Crystal record: Ba2ZnWS6 (Fm-3m)

Ba2ZnWS6 was derived from Ba2ZnWO6 (Fm-3m) by replacing O by S.

How was it computed?
VASP relaxed the cell in r2SCAN, with PBE PAW potentials (S, Zn, Ba_sv_GW, W_sv), a 520 eV cutoff, Gaussian smearing of 0.1 eV. That geometry also served for the hybrid HSE06 (VASP). A copy was also relaxed with PBEsol (VASP) and the machine-learned potential PET-MAD-S 1.6.

Computing times, on virtual CPUs of a shared Intel Xeon server
Method | k-points | One run
r2SCAN (VASP) | 7×7×7 | not given
r2SCAN (GPAW) | 7×7×7 | 11 min on 8 CPUs
PBEsol (VASP) | 7×7×7 | not given
SCAN (VASP) | 7×7×7 | not given
HSE06 (VASP) | 4×4×4 | not given
PET-MAD-S 1.6 | n/a | under 1 s on 1 CPU
One run is the wall time to compute the 10-atom cell from scratch, at fixed geometry with those k-points, plus any analysis of its bands, orbitals and charges, which differs between methods.

A machine-learned potential finds that this structure, once disturbed, distorts and gains at least 87 meV per atom. Spin-orbit coupling is left out of the properties listed below, though the crystal holds W. The formation energy's elemental references include the S8 molecule. The density of states is a broadened average over interpolated bands, and can be 20% or more from the value at the Fermi level itself.

Where are the atoms?
data_Ba2ZnWS6
_symmetry_space_group_name_H-M 'Fm-3m'
_symmetry_Int_Tables_number 225
_cell_length_a 9.693
_cell_length_b 9.693
_cell_length_c 9.693
_cell_angle_alpha 90
_cell_angle_beta 90
_cell_angle_gamma 90
loop_
_atom_site_label
_atom_site_fract_x
_atom_site_fract_y
_atom_site_fract_z
S1 0 0 0.2452
Zn1 0 0 0.5
Ba1 0.25 0.25 0.25
W1 0 0 0

What does the calculation predict?
Property | Method and value
Band gap (eV) | r2SCAN gives 0.11, HSE06 gives 0.43, PBEsol gives 0.00
Formation energy (eV/atom) | r2SCAN gives −1.263, PBEsol gives −1.099
Volume per atom (Å³) | r2SCAN gives 22.77, PBEsol gives 21.96, PET-MAD-S 1.6 gives 22.67
Bulk modulus (GPa) | PET-MAD-S 1.6 gives 74
Density of states at E_F (states/eV per atom) | PBEsol gives 0.23
Highest phonon at Γ (cm⁻¹) | PBEsol gives 448, PET-MAD-S 1.6 gives 460

What is known of its stability?
At 0 K, PBEsol finds it unstable, with imaginary vibration at the zone centre (down to 98i cm⁻¹).